Relaxed structures: Sr3Zn

Superlattices of Sr3Zn and Ca3Zn were built with (110) interfaces. Each has n planes of Sr and then n of Ca, and n was varied. Each stands free: its atoms and lattice relaxed, so the two kinds of layer share one in-plane lattice. The two pure crystals are given unstrained, in the same structure.

Sr3Ca3Zn2 (Pmmm), 1 + 1 superlattice, relaxed in PBEsol (VASP):
{"group": "Pmmm", "cell": {"a": 5.404, "b": 5.436, "c": 9.652}, "sites": [["Ca", "1a", 0, 0, 0], ["Ca", "2r", 0, 0.5, 0.3217], ["Sr", "1f", 0.5, 0.5, 0], ["Sr", "2s", 0.5, 0, 0.3115], ["Zn", "1c", 0, 0, 0.5], ["Zn", "1h", 0.5, 0.5, 0.5]]}

Sr3Ca3Zn2 (Pmma), 2 + 2 superlattice, relaxed in PBEsol (VASP):
{"group": "Pmma", "cell": {"a": 5.381, "b": 9.828, "c": 10.747}, "sites": [["Ca", "2e", 0.25, 0, 0.1115], ["Ca", "4k", 0.25, 0.3196, 0.8817], ["Sr", "2e", 0.25, 0, 0.6387], ["Sr", "4k", 0.25, 0.314, 0.3694], ["Zn", "2f", 0.25, 0.5, 0.1191], ["Zn", "2f", 0.25, 0.5, 0.6347]]}

Ca3Zn (P4/mmm), relaxed in PBEsol (VASP):
{"group": "P4/mmm", "cell": {"a": 3.719, "c": 9.202}, "sites": [["Ca", "1a", 0, 0, 0], ["Ca", "2h", 0.5, 0.5, 0.3126], ["Zn", "1b", 0, 0, 0.5]]}
